Relaxed structures: NbMo2S2Se4

Sheets with different numbers of layers were taken from layered NbMo2S2Se4, stacked as in the bulk. Each sheet stands free in vacuum, and its atoms and in-plane lattice relaxed.

NbMo2S2Se4 (Cm), relaxed in rVV10:
{"group": "Cm", "cell": {"a": 12.865, "b": 3.369, "c": 9.982, "beta": 120.05}, "sites": [["Mo", "2a", 0.1067, 0, 0.2141], ["Mo", "2a", 0.4501, 0, 0.8997], ["Nb", "2a", 0.2758, 0.5, 0.553], ["S", "2a", 0.1634, 0.5, 0.0837], ["S", "2a", 0.4489, 0, 0.1411], ["Se", "2a", 0.0081, 0, 0.7524], ["Se", "2a", 0.0996, 0, 0.4687], ["Se", "2a", 0.2766, 0.5, 0.8169], ["Se", "2a", 0.3362, 0, 0.4042]]}

A sheet of NbMo2S2Se4 (Cm), 1 layer, relaxed in r2SCAN+D3(BJ):
9
Lattice="8.7947 -0.0026 0 -0.6286 3.2678 0 0 0 16.4126" pbc="T T F"
Se 3.7 0.712 6.524
Se 6.342 2.914 6.557
S 0.639 1.817 6.69
Mo 1.82 0.35 8.204
Mo 7.626 1.467 8.204
Nb 4.369 2.535 8.204
S 0.639 1.817 9.719
Se 3.7 0.712 9.885
Se 6.342 2.914 9.852

A sheet of NbMo2S2Se4 (Cm), 1 layer, relaxed in rVV10:
9
Lattice="8.9048 -0.0017 0 -0.6361 3.3069 0 0 0 16.4126" pbc="T T F"
Se 3.748 0.721 6.489
Se 6.419 2.949 6.524
S 0.648 1.839 6.666
Mo 1.841 0.354 8.204
Mo 7.723 1.486 8.204
Nb 4.426 2.566 8.204
S 0.648 1.839 9.743
Se 3.748 0.721 9.92
Se 6.419 2.949 9.885

A sheet of NbMo2S2Se4 (Cm), 2 layers, relaxed in r2SCAN+D3(BJ):
18
Lattice="8.7855 0.0002 0 -0.6269 3.259 0 0 0 22.7591" pbc="T T F"
Se 3.687 0.709 6.538
Se 6.336 2.909 6.579
S 0.638 1.813 6.715
Mo 1.813 0.349 8.239
Mo 7.619 1.466 8.235
Nb 4.363 2.529 8.228
S 0.633 1.812 9.756
Se 3.698 0.711 9.902
Se 6.33 2.907 9.871
Se 5.627 1.082 12.885
Se 2.377 2.147 12.854
S 8.101 3.248 12.996
Nb 3.665 0.705 14.534
Mo 0.491 1.784 14.516
Mo 6.297 2.901 14.515
S 8.099 3.248 16.038
Se 5.642 1.085 16.174
Se 2.361 2.144 16.221

A sheet of NbMo2S2Se4 (Cm), 2 layers, relaxed in rVV10:
18
Lattice="8.9025 0.0003 0 -0.6352 3.3021 0 0 0 22.7591" pbc="T T F"
Se 3.735 0.718 6.471
Se 6.417 2.947 6.512
S 0.646 1.836 6.658
Mo 1.833 0.353 8.207
Mo 7.721 1.485 8.202
Nb 4.422 2.563 8.194
S 0.64 1.835 9.749
Se 3.747 0.721 9.901
Se 6.412 2.945 9.871
Se 5.701 1.097 12.885
Se 2.411 2.176 12.853
S 8.211 3.292 13.003
Mo 0.497 1.808 14.548
Mo 6.385 2.94 14.548
Nb 3.716 0.715 14.568
S 8.21 3.291 16.095
Se 5.717 1.1 16.24
Se 2.394 2.173 16.289
